Relaxed structures: Ca3Ag2Zn

Films of Ca3Ag2Zn with (100) faces were cut to different thicknesses. Each has the bulk's composition, and bare surfaces. Indices refer to the conventional cell of the ordered crystal (Cmmm). On the cubic axes of the simpler crystal in which Zn and Ag aren't told apart, (100) is of the type {110}. The in-plane lattice was held at the bulk's, and all atoms relaxed.

Ca3Ag2Zn (Cmmm), relaxed in PBEsol:
{"group": "Cmmm", "cell": {"a": 5.104, "b": 15.34, "c": 3.668}, "sites": [["Ag", "4j", 0, 0.1668, 0.5], ["Ca", "2a", 0, 0, 0], ["Ca", "4i", 0, 0.3342, 0], ["Zn", "2c", 0, 0.5, 0.5]]}

The (100) surface of Ca3Ag2Zn (Cmmm), 5.1 Å film, relaxed in PBEsol:
12
Lattice="3.6697 0 0 0 15.3368 0 0 0 15.555" pbc="T T F"
Ca 0 2.61 6.27
Ca 0 12.727 6.27
Ca 0 7.668 6.491
Zn 1.835 0 6.729
Ag 1.835 5.135 6.985
Ag 1.835 10.201 6.985
Ag 1.835 2.533 8.569
Ag 1.835 12.804 8.569
Zn 1.835 7.668 8.826
Ca 0 0 9.064
Ca 0 5.058 9.285
Ca 0 10.279 9.285

The (100) surface of Ca3Ag2Zn (Cmmm), 7.7 Å film, relaxed in PBEsol:
18
Lattice="3.6697 0 0 0 15.3368 0 0 0 18.1099" pbc="T T F"
Ca 0 2.578 6.478
Ca 0 7.668 6.48
Ca 0 12.759 6.478
Zn 1.835 0 6.665
Ag 1.835 5.128 6.694
Ag 1.835 10.209 6.694
Ca 0 0 9.055
Ag 1.835 2.537 9.055
Ca 0 5.111 9.055
Zn 1.835 7.668 9.055
Ca 0 10.226 9.055
Ag 1.835 12.8 9.055
Zn 1.835 0 11.445
Ag 1.835 5.128 11.416
Ag 1.835 10.209 11.416
Ca 0 2.578 11.632
Ca 0 7.668 11.63
Ca 0 12.759 11.632

The (100) surface of Ca3Ag2Zn (Cmmm), 10.2 Å film, relaxed in PBEsol:
24
Lattice="3.6697 0 0 0 15.3368 0 0 0 20.6649" pbc="T T F"
Ca 0 2.585 6.354
Ca 0 7.668 6.437
Ca 0 12.752 6.354
Zn 1.835 0 6.718
Ag 1.835 5.126 6.831
Ag 1.835 10.21 6.831
Ag 1.835 2.543 8.783
Ag 1.835 12.794 8.783
Zn 1.835 7.668 8.859
Ca 0 0 9.097
Ca 0 5.119 9.182
Ca 0 10.218 9.182
Ca 0 2.55 11.483
Ca 0 12.787 11.483
Ca 0 7.668 11.568
Zn 1.835 0 11.806
Ag 1.835 5.126 11.882
Ag 1.835 10.211 11.882
Ag 1.835 2.542 13.834
Ag 1.835 12.795 13.834
Zn 1.835 7.668 13.947
Ca 0 0 14.228
Ca 0 5.084 14.311
Ca 0 10.253 14.311

The (100) surface of Ca3Ag2Zn (Cmmm), 12.8 Å film, relaxed in PBEsol:
30
Lattice="3.6697 0 0 0 15.3368 0 0 0 23.2198" pbc="T T F"
Ca 0 2.571 6.415
Ca 0 7.668 6.441
Ca 0 12.765 6.415
Zn 1.835 0 6.701
Ag 1.835 5.125 6.759
Ag 1.835 10.212 6.759
Ag 1.835 2.542 8.914
Zn 1.835 7.668 8.931
Ag 1.835 12.795 8.914
Ca 0 0 9.082
Ca 0 5.11 9.108
Ca 0 10.226 9.108
Zn 1.835 0 11.61
Ca 0 2.55 11.61
Ag 1.835 5.111 11.61
Ca 0 7.668 11.61
Ag 1.835 10.225 11.61
Ca 0 12.787 11.61
Ca 0 0 14.138
Ca 0 5.11 14.112
Ca 0 10.226 14.112
Ag 1.835 2.542 14.306
Zn 1.835 7.668 14.288
Ag 1.835 12.795 14.306
Zn 1.835 0 16.519
Ag 1.835 5.125 16.461
Ag 1.835 10.212 16.461
Ca 0 2.571 16.805
Ca 0 7.668 16.779
Ca 0 12.765 16.805
